Crystal record: Tb2CoGe2 (C2/m)

The starting structure is Materials Project mp-1205305.

VASP relaxed the atoms and the lattice in PBE, with PBE PAW potentials (Co, Ge_d, Tb_3), a 520 eV cutoff, Gaussian smearing of 0.1 eV and 7×7×3 k-points along the computed cell's own vectors. The spins are collinear and spin–orbit coupling is left out, so no moment has an orbital part. An atom's moment is the part within a sphere round it, so the atoms' moments needn't add up to the cell's.

Computing times, on virtual CPUs of a shared server
Method | k-points | Work | Runs | Total CPU time
PBE (VASP) | 7×7×3 | 1 cell of 10 atoms, relaxed | 13 | 16 h
A total includes any relaxation, mostly from another method's geometry, and further runs for band edges, spin states, other properties or references, whose cells and meshes can differ.

The 4f electrons of Tb are frozen in the core, as in Tb³⁺, so no computed moment includes theirs. By Hund's rules the free ion has 9 μB, from spin and orbit together, and a crystal's field can lower that. The PBE formation energy is against the pure elements, each relaxed by the same method, and has no fitted corrections. In a test on known compounds, such values lay typically 0.05 eV per atom from measured enthalpies, and over 0.18 in one case of ten. It doesn't show whether the crystal is stable against other compounds.

The crystal is monoclinic, C2/m (No. 12), with a = 10.517 Å, b = 4.201 Å, c = 10.254 Å, β = 117.6°. These and the sites are of the conventional cell, and the computed one has 10 atoms.

Element | Site | Position | Spin moment in PBE, without the 4f electrons of Tb (μB)
Co | 4i | 0.2749, 0, 0.6559 | 0.00
Ge | 4i | 0.4866, 0, 0.1223 | 0.00
Ge | 4i | 0.3405, 0, 0.4394 | 0.00
Tb | 4i | 0.1892, 0, 0.1160 | 0.00
Tb | 4i | 0.0056, 0, 0.3330 | 0.00

Net spin moment of the 10-atom cell, without the 4f electrons of Tb: PBE gives 0.00 μB
Formation energy: PBE gives −0.743 eV/atom
Volume: PBE gives 20.07 Å³ per atom

In PBE the state given has no atom with a moment of 0.1 μB or more, and no gap or one of under 0.1 eV. Its spins started with sizes of 2.5 μB on Co. The crystal was first relaxed from a start with parallel spins, and two other patterns of signs were then tried at that geometry. Both ended with much the same moments as the first. An order that wasn't tried may lie lower. The relaxation kept the symmetry of the atoms and their starting spins. Any distortions of under 0.02 Å were then averaged out.